HfMgTi2Bi2 (I4mm)

HfMgTi2Bi2 was derived from HfZrTi2Bi2 (I4mm) by replacing Zr by Mg.

VASP relaxed the cell in r2SCAN, with PBE PAW potentials (Mg, Ti_sv, Hf_pv, Bi_d), a 450 eV cutoff, Gaussian smearing of 0.1 eV. A copy was also relaxed with PBEsol (VASP) and the machine-learned potential PET-OMAD-S.

Computing times, on virtual CPUs of a shared Intel Xeon server
Method | k-points | One run
r2SCAN (VASP) | 9×9×9 | not given
r2SCAN (GPAW) | 9×9×9 | 13 min on 8 CPUs
PBEsol (VASP) | 9×9×9 | not given
OFR2 (VASP) | 9×9×9 | not given
HSE06 (VASP) | 8×8×8 | not given
HSEsol (VASP) | 5×5×5 | not given
PET-OMAD-S | n/a | under 1 s on 1 CPU
PBEsol+DMFT (w2dynamics) | 8×8×8 | not given
One run is the wall time to compute the 6-atom cell from scratch, at fixed geometry with those k-points, plus any analysis of its bands, orbitals and charges, which differs between methods. HSE06 (VASP) takes its exact exchange from every second k-point along each axis. DMFT's k-points and times are for primitive cells, which can have fewer atoms, and one run covers its bands and all the iterations of its loop.

The crystal is tetragonal (I4mm). Its primitive cell in POSCAR format:
HfMgTi2Bi2
1.0
-4.3191 0 0
0 4.3191 0
2.1596 -2.1596 -7.2209
Ti Mg Hf Bi
2 1 1 2
Direct
0.8229 0.3229 0.6459
0.3229 0.8229 0.6459
0.6736 0.6736 0.3472
0.9603 0.9603 0.9205
0.465 0.465 0.9301
0.1753 0.1753 0.3507

At 0 K, PET-OMAD-S finds no imaginary vibration in a supercell of 24 atoms.

Property | Method and value
Formation energy (eV/atom) | r2SCAN gives −0.197, PBEsol gives −0.184, PET-OMAD-S gives −0.186
Volume per atom (Å³) | r2SCAN gives 22.45, PBEsol gives 21.92, PET-OMAD-S gives 21.81
Bulk modulus (GPa) | PET-OMAD-S gives 65

It has no band gap in r2SCAN. It has none in HSE06 either. Dynamical mean-field theory (PBEsol+DMFT in w2dynamics; U = 3.7 eV and J = 0.57 eV on Ti d) describes the paramagnet at 600 K. Such results depend on U and J. The paramagnet is a Fermi liquid. It has a mass enhancement of 1.3 and no large unscreened d moment.